Relaxed structures: CrCdO6I

In CrCdO6I, the spins of the Cr atoms were started parallel, alternating in sign from one plane of Cr to the next, or absent. Indices refer to the conventional cell of the ordered crystal (P-31c). The atoms, the lattice and the sizes of the moments relaxed in each state.

CrCdO6I (P-31c), spins ferromagnetic, relaxed in r2SCAN (VASP):
{"group": "P-31c", "cell": {"a": 5.115, "c": 9.651}, "sites": [["Cd", "2b", 0, 0, 0], ["Cr", "2c", "1/3", "2/3", 0.25], ["I", "2d", "1/3", "2/3", 0.75], ["O", "12i", 0.0137, 0.3749, 0.8588]]}

CrCdO6I (P-31c), spins ferromagnetic, relaxed in PBEsol (Quantum ESPRESSO):
{"group": "P-31c", "cell": {"a": 5.116, "c": 9.629}, "sites": [["Cd", "2b", 0, 0, 0], ["Cr", "2c", "1/3", "2/3", 0.25], ["I", "2d", "1/3", "2/3", 0.75], ["O", "12i", 0.0034, 0.37, 0.86]]}

CrCdO6I (P-31c), spins alternating (0001) planes, relaxed in r2SCAN (VASP):
{"group": "P-31c", "cell": {"a": 5.115, "c": 9.651}, "sites": [["Cd", "2b", 0, 0, 0], ["Cr", "2c", "1/3", "2/3", 0.25], ["I", "2d", "1/3", "2/3", 0.75], ["O", "12i", 0.0137, 0.3749, 0.8588]]}

CrCdO6I (P-31c), spins alternating (0001) planes, relaxed in PBEsol (Quantum ESPRESSO):
{"group": "P-31c", "cell": {"a": 5.116, "c": 9.631}, "sites": [["Cd", "2b", 0, 0, 0], ["Cr", "2c", "1/3", "2/3", 0.25], ["I", "2d", "1/3", "2/3", 0.75], ["O", "12i", 0.0028, 0.3699, 0.8601]]}

CrCdO6I (P-31c), no spin, relaxed in r2SCAN (VASP):
{"group": "P-31c", "cell": {"a": 5.143, "c": 9.573}, "sites": [["Cd", "2b", 0, 0, 0], ["Cr", "2c", "1/3", "2/3", 0.25], ["I", "2d", "1/3", "2/3", 0.75], ["O", "12i", 0.0124, 0.3737, 0.3595]]}

CrCdO6I (P-31c), no spin, relaxed in PBEsol (Quantum ESPRESSO):
{"group": "P-31c", "cell": {"a": 5.18, "c": 9.432}, "sites": [["Cd", "2b", 0, 0, 0], ["Cr", "2c", "1/3", "2/3", 0.25], ["I", "2d", "1/3", "2/3", 0.75], ["O", "12i", 0.0236, 0.3789, 0.361]]}
